Computed properties of SrPbS2O8 (P-3m1)

This crystal was modelled from SrCaS2O8 (P-3m1) by replacing Ca by Pb.

How was it computed?
HSE06: hybrid DFT (our DFT code), gave the structure
r2SCAN: meta-GGA DFT (our DFT code), relaxed for itself
MACE-MPA-0: machine-learned potential, relaxed for itself

Computing times, on virtual CPUs of a shared Intel Xeon server
Method | k-points | One run
HSE06 (our DFT code) | 5×5×3 | 3 min on 2 CPUs
r2SCAN (our DFT code) | 5×5×3 | 2.2 min on 1 CPU
r2SCAN+rVV10 (our DFT code) | 5×5×3 | 2.4 min on 1 CPU
LMBJ (VASP) | 5×5×3 | not given
RS-DDH (VASP) | 3×3×2 | not given
HSE06+BSE (VASP) | 5×5×3 | not given
MACE-MPA-0 | n/a | under 1 s on 1 CPU
One run is the wall time to compute the 12-atom cell from scratch, at fixed geometry with those k-points, plus any analysis of its bands, orbitals and charges, which differs between methods. One run of RS-DDH (VASP) leaves out the run for its permittivity. The time of a method with +BSE in its name includes its semilocal bands and screening, but not the run whose gap it borrows.

A machine-learned potential finds that this structure, once disturbed, distorts and gains at least 18 meV per atom. Spin-orbit coupling is left out of the properties listed below, though the crystal holds Pb. The formation energy's elemental references include the S8 molecule.

Where are the atoms?
The crystal is trigonal, P-3m1 (No. 164), with a = 5.359 Å, c = 7.838 Å. Its sites are O 2d (1/3, 2/3, 0.012), 6i (0.1831, 0.3661, 0.262); S 2d (1/3, 2/3, 0.199); Pb 1b (0, 0, 1/2); Sr 1a (0, 0, 0). Sr has 6 O at 2.66 Å; Pb has 6 O at 2.52 Å; S has 4 O at 1.46 to 1.48 Å.

What does the calculation predict?
Band gap (eV): HSE06 gives 5.47, r2SCAN gives 4.48
Formation energy (eV/atom): HSE06 gives −1.850, r2SCAN gives −1.939, MACE-MPA-0 gives −1.952
Volume per atom (Å³): HSE06 gives 16.25, r2SCAN gives 16.06, MACE-MPA-0 gives 16.69
Bulk modulus (GPa): MACE-MPA-0 gives 43
Harmonic-mean hole mass (m_e): r2SCAN gives 1.46
Shear modulus (GPa): MACE-MPA-0 gives 12

In HSE06 the gap is indirect. The hybrid RS-DDH in the program VASP disagrees on the band gap, giving 7.14 eV. Excitons were added by the Bethe-Salpeter equation (HSE06+BSE, in VASP), on PBEsol bands moved rigidly to the gap of HSE06. In tests, such excitons' binding energies lay up to 35% above those of published calculations. The ions are held still. In a polar crystal their screening weakens the real binding, at times severalfold if it is well under 1 eV. The equation's k-mesh and limited bands can put its refractive index 5% off, or 10% near the absorption edge. HSE06's gap is often 1 to 3 eV too narrow in a wide-gap crystal, and about 1 eV in a thin film, which puts the excitons too low by as much, and an index up to 15% too high. In HSE06+BSE, the lowest direct exciton's binding energy is 1.21 eV, the lowest bright exciton's energy is 4.44 eV and the mean refractive index at 589 nm is 1.82. The binding energy counts from the smallest direct gap, and that exciton is bright.

What is known of its stability?
At 0 K, HSE06 finds it unstable, with imaginary vibration at the zone centre (down to 76i cm⁻¹).